Relaxed structures: LaZr4Se8

In LaZr4Se8, one Zr atom in 16 (site 2 of 2) was replaced by Ti, Hf or W. All runs used one cell of 52 atoms, in which the atoms and the lattice relaxed.

LaZr4Se8 (R-3m), relaxed in r2SCAN:
{"group": "R-3m", "cell": {"a": 7.59, "c": 21.259}, "sites": [["La", "3a", 0, 0, 0], ["Se", "6c", 0, 0, 0.2406], ["Se", "18h", 0.0078, 0.5039, 0.2431], ["Zr", "3b", 0, 0, 0.5], ["Zr", "9d", 0, 0.5, 0.5]]}

LaZr4Se8 (R-3m), relaxed in PBEsol:
{"group": "R-3m", "cell": {"a": 7.447, "c": 21.123}, "sites": [["La", "3a", 0, 0, 0], ["Se", "6c", 0, 0, 0.242], ["Se", "18h", 0.0097, 0.5048, 0.2442], ["Zr", "3b", 0, 0, 0.5], ["Zr", "9d", 0, 0.5, 0.5]]}

Ti substituting for Zr (site 2 of 2) in LaZr4Se8 (R-3m), 1 in 16, relaxed in r2SCAN:
{"group": "C2/m", "cell": {"a": 16.637, "b": 15.163, "c": 11.27, "beta": 97.52}, "sites": [["La", "4h", 0, 0.2504, 0.5], ["La", "4i", 0.2498, 0, 0.9992], ["Se", "4i", 0.007, 0, 0.2321], ["Se", "4i", 0.0087, 0.5, 0.2406], ["Se", "4i", 0.2422, 0, 0.261], ["Se", "4i", 0.2451, 0.5, 0.2606], ["Se", "8j", 0.0031, 0.2502, 0.2391], ["Se", "8j", 0.113, 0.1241, 0.0039], ["Se", "8j", 0.1181, 0.3718, 0.0032], ["Se", "8j", 0.1325, 0.1219, 0.4926], ["Se", "8j", 0.1329, 0.378, 0.494], ["Se", "8j", 0.2394, 0.2492, 0.2594], ["Ti", "2a", 0, 0, 0], ["Zr", "2b", 0, 0.5, 0], ["Zr", "4f", 0.25, 0.25, 0.5], ["Zr", "4g", 0, 0.2525, 0], ["Zr", "4i", 0.2491, 0.5, 0.4972], ["Zr", "8j", 0.1218, 0.1252, 0.2454], ["Zr", "8j", 0.1236, 0.3749, 0.2469]]}

Ti substituting for Zr (site 2 of 2) in LaZr4Se8 (R-3m), 1 in 16, relaxed in PBEsol:
{"group": "C2/m", "cell": {"a": 16.485, "b": 14.875, "c": 11.112, "beta": 98.2}, "sites": [["La", "4h", 0, 0.2504, 0.5], ["La", "4i", 0.2497, 0, 0.9993], ["Se", "4i", 0.006, 0, 0.233], ["Se", "4i", 0.0075, 0.5, 0.242], ["Se", "4i", 0.2446, 0, 0.2604], ["Se", "4i", 0.2468, 0.5, 0.2609], ["Se", "8j", 0.0022, 0.2502, 0.2391], ["Se", "8j", 0.1135, 0.1244, 0.0022], ["Se", "8j", 0.1187, 0.3711, 0.0022], ["Se", "8j", 0.1316, 0.1212, 0.4945], ["Se", "8j", 0.1322, 0.3788, 0.4958], ["Se", "8j", 0.2412, 0.2493, 0.2579], ["Ti", "2a", 0, 0, 0], ["Zr", "2b", 0, 0.5, 0], ["Zr", "4f", 0.25, 0.25, 0.5], ["Zr", "4g", 0, 0.2519, 0], ["Zr", "4i", 0.2497, 0.5, 0.4987], ["Zr", "8j", 0.1227, 0.1251, 0.2465], ["Zr", "8j", 0.1242, 0.3752, 0.2479]]}

Hf substituting for Zr (site 2 of 2) in LaZr4Se8 (R-3m), 1 in 16, relaxed in r2SCAN:
{"group": "C2/m", "cell": {"a": 16.683, "b": 15.18, "c": 11.265, "beta": 97.28}, "sites": [["Hf", "2a", 0, 0, 0], ["La", "4h", 0, 0.2529, 0.5], ["La", "4i", 0.248, 0.5, 0.0008], ["Se", "4i", 0.0101, 0, 0.2381], ["Se", "4i", 0.0107, 0.5, 0.2413], ["Se", "4i", 0.2437, 0, 0.2629], ["Se", "4i", 0.2497, 0.5, 0.2584], ["Se", "8j", 0.0068, 0.2505, 0.239], ["Se", "8j", 0.1136, 0.1266, 0.008], ["Se", "8j", 0.1194, 0.3719, 0.0026], ["Se", "8j", 0.1323, 0.1227, 0.496], ["Se", "8j", 0.1333, 0.3783, 0.4956], ["Se", "8j", 0.2412, 0.2493, 0.2592], ["Zr", "2b", 0, 0.5, 0], ["Zr", "4f", 0.25, 0.25, 0.5], ["Zr", "4g", 0, 0.261, 0], ["Zr", "4i", 0.2478, 0.5, 0.4919], ["Zr", "8j", 0.1266, 0.1259, 0.2542], ["Zr", "8j", 0.1271, 0.3775, 0.2502]]}

Hf substituting for Zr (site 2 of 2) in LaZr4Se8 (R-3m), 1 in 16, relaxed in PBEsol:
{"group": "C2/m", "cell": {"a": 16.507, "b": 14.896, "c": 11.112, "beta": 97.91}, "sites": [["Hf", "2a", 0, 0, 0], ["La", "4h", 0, 0.252, 0.5], ["La", "4i", 0.2494, 0.5, 0.9994], ["Se", "4i", 0.0086, 0.5, 0.2423], ["Se", "4i", 0.0086, 0, 0.2396], ["Se", "4i", 0.2459, 0, 0.2625], ["Se", "4i", 0.2497, 0.5, 0.2588], ["Se", "8j", 0.0047, 0.2506, 0.2393], ["Se", "8j", 0.1152, 0.1277, 0.0057], ["Se", "8j", 0.1196, 0.3714, 0.002], ["Se", "8j", 0.1315, 0.1218, 0.4979], ["Se", "8j", 0.1325, 0.3791, 0.4967], ["Se", "8j", 0.2426, 0.2497, 0.2578], ["Zr", "2b", 0, 0.5, 0], ["Zr", "4f", 0.25, 0.25, 0.5], ["Zr", "4g", 0, 0.2572, 0], ["Zr", "4i", 0.2493, 0.5, 0.4954], ["Zr", "8j", 0.1263, 0.126, 0.2537], ["Zr", "8j", 0.1265, 0.3768, 0.2501]]}

W substituting for Zr (site 2 of 2) in LaZr4Se8 (R-3m), 1 in 16, relaxed in r2SCAN:
{"group": "C2/m", "cell": {"a": 16.616, "b": 15.16, "c": 11.268, "beta": 98.22}, "sites": [["La", "4h", 0, 0.2482, 0.5], ["La", "4i", 0.2476, 0, 0.9963], ["Se", "4i", 0.0011, 0, 0.7646], ["Se", "4i", 0.008, 0.5, 0.2401], ["Se", "4i", 0.2388, 0, 0.2566], ["Se", "4i", 0.2417, 0.5, 0.2642], ["Se", "8j", 0.0006, 0.2499, 0.2389], ["Se", "8j", 0.1143, 0.1244, 0.9948], ["Se", "8j", 0.1162, 0.3727, 0.0048], ["Se", "8j", 0.1326, 0.1215, 0.4869], ["Se", "8j", 0.1329, 0.3779, 0.4941], ["Se", "8j", 0.2356, 0.2475, 0.2593], ["W", "2a", 0, 0, 0], ["Zr", "2b", 0, 0.5, 0], ["Zr", "4f", 0.25, 0.25, 0.5], ["Zr", "4g", 0, 0.2442, 0], ["Zr", "4i", 0.2493, 0, 0.4976], ["Zr", "8j", 0.1131, 0.1199, 0.2309], ["Zr", "8j", 0.1215, 0.3723, 0.2463]]}

W substituting for Zr (site 2 of 2) in LaZr4Se8 (R-3m), 1 in 16, relaxed in PBEsol:
{"group": "C2/m", "cell": {"a": 16.51, "b": 14.839, "c": 11.107, "beta": 98.92}, "sites": [["La", "4h", 0, 0.2478, 0.5], ["La", "4i", 0.2492, 0.5, 0.0033], ["Se", "4i", 0.0019, 0, 0.7639], ["Se", "4i", 0.0069, 0.5, 0.2419], ["Se", "4i", 0.2419, 0, 0.2563], ["Se", "4i", 0.2423, 0.5, 0.264], ["Se", "8j", 0.0007, 0.2488, 0.7611], ["Se", "8j", 0.1156, 0.1234, 0.9929], ["Se", "8j", 0.1161, 0.3707, 0.0027], ["Se", "8j", 0.1319, 0.3782, 0.4955], ["Se", "8j", 0.132, 0.1207, 0.4882], ["Se", "8j", 0.2372, 0.2474, 0.2577], ["W", "2a", 0, 0, 0], ["Zr", "2b", 0, 0.5, 0], ["Zr", "4f", 0.25, 0.25, 0.5], ["Zr", "4g", 0, 0.2423, 0], ["Zr", "4i", 0.2497, 0, 0.4967], ["Zr", "8j", 0.115, 0.1199, 0.2322], ["Zr", "8j", 0.1213, 0.372, 0.2464]]}
